Monoclinic La3AgAu3Sn4 from first principles

This crystal was derived from La3Ag4Sn4 (Immm) by replacing 75% of the Ag by Au in an ordered pattern.

The geometry is from PBEsol (420 eV cutoff) under symmetry constraints. Values from the machine-learned potential PET-MAD-S 1.6 follow a separate relaxation.

Computing times, on virtual CPUs of a shared Intel Xeon (Granite Rapids) server
Method | k-points | One run
PBEsol | 7×7×7 | 2.5 min on 8 CPUs
PET-MAD-S 1.6 | n/a | under 1 s on 1 CPU
One run is the wall time to compute the 11-atom cell from scratch, at fixed geometry with those k-points, plus any analysis of its bands, orbitals and charges, which differs between methods.

The density of states is a broadened average over interpolated bands, and can be 20% or more from the value at the Fermi level itself. The k-mesh alone can make changes of about 3% in the density of states, so its trend here is hardly resolved.

Method | Formation energy (eV/atom) | Volume per atom (Å³) | Bulk modulus (GPa) | Density of states within 0.4 eV of E_F (states/eV per atom)
PBEsol | −0.755 | 24.23 | n/a | 0.30
PET-MAD-S 1.6 | −0.756 | 25.16 | 68 | n/a

It has no band gap in PBEsol.

At 0 K, PET-MAD-S 1.6 finds no imaginary vibration in a supercell of 44 atoms. Its PBEsol energy of mixing from La3Ag4Sn4 and La3Au4Sn4 in the C2/m structure is −8 meV/atom.

The crystal is monoclinic (Cm). Its primitive cell in extended XYZ format, in Å:
11
Lattice="-4.6787 0 0 0 -7.3369 0.0042 2.3394 3.664 7.7626" pbc="T T T"
Au 0 2.338 5.384
Au -2.339 -6.021 2.401
Au 0 -2.152 4.903
Ag -2.339 -1.484 2.824
Sn 0 0.211 3.396
Sn -2.339 -3.861 4.382
Sn -2.339 -2.261 0.177
Sn 0 -1.428 7.596
La -2.339 0.127 5.74
La 0 -3.828 2.047
La -2.339 -3.678 7.75